Relaxed structures: MoPF

In MoPF, every Mo atom was replaced by Cr or W. Each began in the structure of MoPF, and the atoms and the lattice relaxed within its symmetry.

MoPF (P-6m2), spin-polarized, unstable to distortion according to a learned potential, relaxed in rev-vdW-DF2 (VASP):
{"group": "P-6m2", "cell": {"a": 2.844, "c": 12.737}, "sites": [["F", "2g", 0, 0, 0.1213], ["Mo", "1b", 0, 0, 0.5], ["Mo", "1e", "2/3", "1/3", 0], ["P", "2i", "2/3", "1/3", 0.3506]]}
